Computed properties of Mg2PdAu3Zn10 (Cm)

Mg2PdAu3Zn10 was built from MgPd2Zn5 (Immm) by replacing 75% of the Pd by Au in an ordered pattern.

How was it computed?
r2SCAN: meta-GGA DFT (our DFT code), gave the structure
HSE06: hybrid DFT (our DFT code), relaxed for itself
PET-MAD-S 1.6: machine-learned potential, relaxed for itself

Computing times, on virtual CPUs of a shared AMD EPYC server
Method | k-points | One run
r2SCAN (our DFT code) | 6×5×5 | 4.8 min on 1 CPU
r2SCAN (VASP) | 6×5×5 | not given
HSE12s+SOC (our DFT code) | 6×5×5 | 12 min on 16 CPUs
HSE06 (our DFT code) | 6×5×5 | 2.8 min on 12 CPUs
PET-MAD-S 1.6 | n/a | under 1 s on 1 CPU
One run is the wall time to compute the 16-atom cell from scratch, at fixed geometry with those k-points, plus any analysis of its bands, orbitals and charges, which differs between methods.

HSE06 tends to make a metal's bands too wide and its moments too large, so a GGA is often nearer to measurement. The density of states is a broadened average over interpolated bands, and can be 20% or more from the value at the Fermi level itself.

What does the calculation predict?
Formation energy (eV/atom): r2SCAN gives −0.237, HSE06 gives −0.263, PET-MAD-S 1.6 gives −0.263
Volume per atom (Å³): r2SCAN gives 15.89, HSE06 gives 16.36, PET-MAD-S 1.6 gives 15.85
Bulk modulus (GPa): PET-MAD-S 1.6 gives 82
Density of states within 0.4 eV of E_F (states/eV per atom): r2SCAN gives 0.27, HSE06 gives 0.25

It has no band gap in r2SCAN. It has none in HSE12s+SOC or HSE06 either.

What is known of its stability?
At 0 K, PET-MAD-S 1.6 finds no imaginary vibration at the zone centre.

Where are the atoms?
The crystal is monoclinic (Cm). Its primitive cell in POSCAR format:
Mg2PdAu3Zn10
1.0
6.1002 0 -0.0028
1.5273 -4.2334 -4.9241
1.5273 4.2334 -4.9241
Mg Zn Au Pd
2 10 3 1
Direct
0.9988 0.9966 0.9966
0.5038 0.998 0.998
0.5047 0.4997 0.4997
0.9963 0.4999 0.4999
0.1755 0.4245 0.8451
0.6899 0.4242 0.8469
0.8158 0.5866 0.1483
0.3158 0.5812 0.1541
0.6899 0.8469 0.4242
0.1755 0.8451 0.4245
0.3158 0.1541 0.5812
0.8158 0.1483 0.5866
0.3659 0.7689 0.7689
0.6353 0.2304 0.2304
0.135 0.2288 0.2288
0.8662 0.7667 0.7667